Magnetic moments of La4Rh6Ni6Si (Im-3m)

The starting structure is that of Ce4Rh12Si (Im-3m), with the Rh on one of its sites replaced by Ni, and Ce replaced by La.

VASP relaxed the atoms and the lattice in PBE, with PBE PAW potentials (Si, Ni_pv, Rh_pv, La), a 520 eV cutoff, Gaussian smearing of 0.1 eV and 5×5×5 k-points along the computed cell's own vectors. The spins are collinear and spin–orbit coupling is left out, so no moment has an orbital part. An atom's moment is the part within a sphere round it, so the atoms' moments needn't add up to the cell's. In a test, a search of spin orders like the one below ended with antiparallel spins for three in four known antiferromagnets, and with parallel ones for seven in eight ferromagnets.

Computing times, on virtual CPUs of a shared server
Method | k-points | Work | Runs | Total CPU time
PBE (VASP) | 5×5×5 | 1 cell of 17 atoms, relaxed | 4 | 3.4 h
A total includes any relaxation, mostly from another method's geometry, and further runs for band edges, spin states, other properties or references, whose cells and meshes can differ.

The PBE formation energy is against the pure elements, each relaxed by the same method, and has no fitted corrections. In a test on known compounds, such values lay typically 0.05 eV per atom from measured enthalpies, and over 0.18 in one case of ten. It doesn't show whether the crystal is stable against other compounds.

The crystal is cubic, Im-3m (No. 229), with a = 8.269 Å. These and the sites are of the conventional cell, and the computed one has 17 atoms.

Element | Site | Position | Spin moment in PBE (μB)
Si | 2a | 0, 0, 0 | −0.01
Ni | 12d | 0, 1/4, 1/2 | 0.30
Rh | 12e | 0, 0, 0.2932 | 0.16
La | 8c | 1/4, 1/4, 1/4 | −0.03

Net spin moment of the 17-atom cell: PBE gives 2.37 μB
Formation energy: PBE gives −0.440 eV/atom
Volume: PBE gives 16.63 Å³ per atom

In PBE the state given has parallel spins, and no gap or one of under 0.1 eV. Its spins started with sizes of 1.5 μB on Ni. The crystal was first relaxed from a start with parallel spins, and two other patterns of signs were then tried at that geometry. The first state is the one given. The nearest other had no atom with a moment of 0.1 μB or more, with a net moment of 0.00 μB for this cell, and lay 7 meV per atom of Ni above it. So small a difference leaves the true order open. The relaxation kept the symmetry of the atoms and their starting spins. Any distortions of under 0.02 Å were then averaged out.